Trigonal Sn2Ge5Se7 from first principles

Sn2Ge5Se7 was modelled from Sn2Ge5Te7 (R-3m; itself made from GeTe by substitution) by replacing Te by Se.

Method
We optimised the atoms and lattice with plane-wave r2SCAN in VASP, keeping the symmetry. For comparison we relaxed it with PBEsol (VASP) and the machine-learned potential PET-OMAD-S.

Computing times, on virtual CPUs of a shared Intel Xeon server
Method | k-points | One run
r2SCAN (VASP) | 8×8×8 | 6.9 min on 16 CPUs
PBEsol (VASP) | 8×8×8 | 3.1 min on 12 CPUs
rSCAN (VASP) | 8×8×8 | 72 min on 2 CPUs
TASK (VASP) | 8×8×8 | 11 min on 8 CPUs
sX-LDA (VASP) | 4×4×4 | 2.3 h on 16 CPUs
PET-OMAD-S | n/a | 1.1 s on 1 CPU
One run is the wall time to compute the 14-atom cell from scratch, at fixed geometry with those k-points, plus any analysis of its bands, orbitals and charges, which differs between methods.

A machine-learned potential finds that this structure, once disturbed, distorts and gains at least 18 meV per atom.

Properties
Method | Formation energy (eV/atom) | Volume per atom (Å³) | Bulk modulus (GPa)
r2SCAN | −0.207 | 23.54 | n/a
PBEsol | −0.291 | 22.82 | n/a
PET-OMAD-S | −0.294 | 22.74 | 61

It has no band gap in r2SCAN.

Stability
At 0 K, PET-OMAD-S finds it unstable, with imaginary vibration at the zone centre (down to 70i cm⁻¹).

Structure
The crystal is trigonal (R-3m). Its primitive cell in fractional coordinates:
a, b, c = 4.047, 4.047, 23.356 Å; α, β, γ = 90°, 94.97°, 120°
Ge 0.863 0.9315 0.7945
Ge 0 0.5 0.5
Ge 0.137 0.0685 0.2055
Ge 0.7124 0.3562 0.0686
Ge 0.2876 0.6438 0.9314
Sn 0.4314 0.2157 0.6471
Sn 0.5686 0.7843 0.3529
Se 0.1506 0.5753 0.7259
Se 0.7122 0.8561 0.5684
Se 0.2878 0.1439 0.4316
Se 0.8494 0.4247 0.2741
Se 0.4248 0.7124 0.1372
Se 0 0 0
Se 0.5752 0.2876 0.8628

Sn has 6 Se at 2.97 Å; Ge has 6 Se at 2.82 to 2.83 Å.